Relaxed structures: HfZr3O8

In HfZr3O8, every O atom was replaced by S or Se. Each began in the structure of HfZr3O8, and the atoms and the lattice relaxed within its symmetry.

HfZr3Se8 (Amm2), unstable to distortion according to a learned potential, relaxed in PBE (VASP):
{"group": "Amm2", "cell": {"a": 4.65, "b": 9.264, "c": 13.47}, "sites": [["Hf", "2b", 0.5, 0, 0.5006], ["Se", "2a", 0, 0, 0.1016], ["Se", "2a", 0, 0, 0.3517], ["Se", "2a", 0, 0, 0.5999], ["Se", "2a", 0, 0, 0.8518], ["Se", "4e", 0.5, 0.2457, 0.6485], ["Se", "4e", 0.5, 0.2482, 0.399], ["Zr", "2b", 0.5, 0, 0.9999], ["Zr", "4d", 0, 0.2499, 0.2498]]}
